Relaxed structures: ZrCuSi2

Films of ZrCuSi2 with (100) faces were cut to different thicknesses. Each has the bulk's composition, and bare surfaces. Indices refer to the conventional cell of the ordered crystal (P4/nmm). The in-plane lattice was held at the bulk's, and all atoms relaxed.

The (100) surface of ZrCuSi2 (P4/nmm), 3.7 Å film, relaxed in PBEsol (VASP):
8
Lattice="3.6744 0 0 0 8.9685 0 0 0 14.8372" pbc="T T F"
Cu 0 0.296 6.008
Si 1.837 8.105 6.462
Si 0 4.226 6.753
Zr 1.837 2.188 6.922
Zr 0 6.781 7.915
Si 1.837 4.742 8.084
Si 0 0.863 8.375
Cu 1.837 8.673 8.83

The (100) surface of ZrCuSi2 (P4/nmm), 5.5 Å film, relaxed in PBEsol (VASP):
12
Lattice="3.6744 0 0 0 8.9685 0 0 0 16.6744" pbc="T T F"
Zr 1.837 2.271 6.479
Si 1.837 7.616 6.538
Cu 0 0.044 6.578
Si 0 4.243 6.648
Cu 1.837 0.148 8.337
Si 0 1.851 8.337
Si 1.837 4.372 8.337
Zr 0 6.477 8.337
Si 0 4.243 10.026
Cu 0 0.044 10.096
Si 1.837 7.616 10.137
Zr 1.837 2.271 10.195

The (100) surface of ZrCuSi2 (P4/nmm), 7.3 Å film, relaxed in PBEsol (VASP):
16
Lattice="3.6744 0 0 0 8.9685 0 0 0 18.5116" pbc="T T F"
Si 1.837 7.821 6.406
Cu 0 0.139 6.623
Zr 1.837 2.295 6.596
Si 0 4.315 6.67
Zr 0 6.585 8.17
Si 1.837 4.433 8.308
Cu 1.837 0.068 8.42
Si 0 1.698 8.43
Si 1.837 7.27 10.082
Cu 0 8.901 10.091
Si 0 4.536 10.204
Zr 1.837 2.384 10.341
Si 1.837 4.654 11.841
Zr 0 6.673 11.915
Cu 1.837 8.829 11.889
Si 0 1.147 12.106
